Relaxed structures: BaPbF6

In BaPbF6, every F atom was replaced by H, Cl or Br. Each began in the structure of BaPbF6, and the atoms and the lattice relaxed within its symmetry.

BaPbF6 (R-3m), relaxed in PBEsol (VASP):
{"group": "R-3m", "cell": {"a": 7.61, "c": 7.576}, "sites": [["Ba", "3b", 0, 0, 0.5], ["F", "18h", 0.0905, 0.5453, 0.8428], ["Pb", "3a", 0, 0, 0]]}
